Relaxed structures: ScGaO3

In ScGaO3, every Ga atom was replaced by In or Bi. Each began in the structure of ScGaO3, and the atoms and the lattice relaxed within its symmetry.

ScInO3 (P63/mmc), unstable to distortion according to a learned potential, relaxed in PBE (VASP):
{"group": "P6_3/mmc", "cell": {"a": 3.519, "c": 12.431}, "sites": [["In", "2c", "1/3", "2/3", 0.25], ["O", "2b", 0, 0, 0.25], ["O", "4f", "1/3", "2/3", 0.0745], ["Sc", "2a", 0, 0, 0]]}

ScBiO3 (P63/mmc), unstable to distortion according to a learned potential, relaxed in PBE (VASP):
{"group": "P6_3/mmc", "cell": {"a": 3.719, "c": 13.024}, "sites": [["Bi", "2c", "1/3", "2/3", 0.25], ["O", "2b", 0, 0, 0.25], ["O", "4f", "1/3", "2/3", 0.0672], ["Sc", "2a", 0, 0, 0]]}

ScInO3 (P63/mmc), held on the lattice of ScGaO3, relaxed in PBE (VASP):
{"group": "P6_3/mmc", "cell": {"a": 3.324, "c": 11.893}, "sites": [["In", "2c", "1/3", "2/3", 0.25], ["O", "2b", 0, 0, 0.25], ["O", "4f", "1/3", "2/3", 0.0748], ["Sc", "2a", 0, 0, 0]]}
